Relaxed structures: ZrCrRu2

Films of ZrCrRu2 with (110) faces were cut to different thicknesses. Each has the bulk's composition, and bare surfaces. The in-plane lattice was held at the bulk's, and all atoms relaxed.

ZrCrRu2 (P4/mmm), spin-polarized, relaxed in PBE (Quantum ESPRESSO):
{"group": "P4/mmm", "cell": {"a": 3.167, "c": 6.205}, "sites": [["Cr", "1d", 0.5, 0.5, 0.5], ["Ru", "2g", 0, 0, 0.2713], ["Zr", "1c", 0.5, 0.5, 0]]}

The (110) surface of ZrCrRu2 (P4/mmm), 4.5 Å film, spin-polarized, relaxed in PBE (Quantum ESPRESSO):
8
Lattice="6.2045 0 0 0 4.4787 0 0 0 15.2314" pbc="T T F"
Zr 0 0 6.401
Cr 3.102 0 6.539
Ru 1.647 2.239 6.692
Ru 4.558 2.239 6.692
Ru 1.647 0 8.539
Ru 4.558 0 8.539
Cr 3.102 2.239 8.692
Zr 0 2.239 8.83

The (110) surface of ZrCrRu2 (P4/mmm), 6.7 Å film, spin-polarized, relaxed in PBE (Quantum ESPRESSO):
12
Lattice="6.2045 0 0 0 4.4787 0 0 0 17.4627" pbc="T T F"
Zr 0 0 6.335
Cr 3.102 0 6.582
Ru 1.673 2.239 6.668
Ru 4.531 2.239 6.668
Ru 1.626 0 8.731
Ru 4.578 0 8.731
Zr 0 2.239 8.731
Cr 3.102 2.239 8.731
Ru 1.673 2.239 10.795
Ru 4.531 2.239 10.795
Cr 3.102 0 10.881
Zr 0 0 11.127

The (110) surface of ZrCrRu2 (P4/mmm), 8.9 Å film, spin-polarized, relaxed in PBE (Quantum ESPRESSO):
16
Lattice="6.2045 0 0 0 4.4787 0 0 0 19.6941" pbc="T T F"
Zr 0 0 6.313
Cr 3.102 0 6.574
Ru 1.705 2.239 6.696
Ru 4.5 2.239 6.696
Ru 1.645 0 8.701
Ru 4.559 0 8.701
Zr 0 2.239 8.691
Cr 3.102 2.239 8.816
Cr 3.102 0 10.878
Zr 0 0 11.003
Ru 1.645 2.239 10.993
Ru 4.559 2.239 10.993
Ru 1.705 0 12.998
Ru 4.5 0 12.998
Cr 3.102 2.239 13.12
Zr 0 2.239 13.381
